Zr3Ta4C7 (C2/m)

The starting structure is that of TaC (Fm-3m), with 3/7 of the Ta replaced by Zr in one ordered arrangement.

How was it computed?
We optimised the atoms and lattice with plane-wave r2SCAN in VASP, keeping the symmetry. For comparison we relaxed it with PBEsol (VASP) and the machine-learned potential PET-OMat-S.

Computing times, on virtual CPUs of a shared Intel Xeon server
Method | k-points | One run
r2SCAN (VASP) | 10×10×4 | 4.1 min on 8 CPUs
PBEsol (VASP) | 10×10×4 | 3.2 min on 4 CPUs
LAK (VASP) | 10×10×4 | 6.1 min on 6 CPUs
PET-OMat-S | n/a | under 1 s on 1 CPU
One run is the wall time to compute the 14-atom cell from scratch, at fixed geometry with those k-points, plus any analysis of its bands, orbitals and charges, which differs between methods.

The formation energy's elemental references include diamond-cubic C. The density of states is a broadened average over interpolated bands, and can be 20% or more from the value at the Fermi level itself.

Where are the atoms?
data_Zr3Ta4C7
_symmetry_space_group_name_H-M 'C2/m'
_symmetry_Int_Tables_number 12
_cell_length_a 14.064
_cell_length_b 3.224
_cell_length_c 7.917
_cell_angle_alpha 90
_cell_angle_beta 112.02
_cell_angle_gamma 90
loop_
_atom_site_label
_atom_site_fract_x
_atom_site_fract_y
_atom_site_fract_z
C1 0.2874 0 0.3654
C2 0.8604 0 0.0832
C3 0.5705 0 0.2253
C4 0 0 0.5
Zr1 0.7137 0 0.1445
Zr2 0 0 0
Ta1 0.1424 0 0.4295
Ta2 0.429 0 0.2905

What does the calculation predict?
Property | r2SCAN | PBEsol | PET-OMat-S
Formation energy (eV/atom) | −0.906 | −0.815 | −0.800
Bulk modulus (GPa) | n/a | n/a | 267
Density of states within 0.4 eV of E_F (states/eV per atom) | 0.27 | 0.28 | n/a

What is known of its stability?
At 0 K, PET-OMat-S finds no imaginary vibration in a supercell of 56 atoms.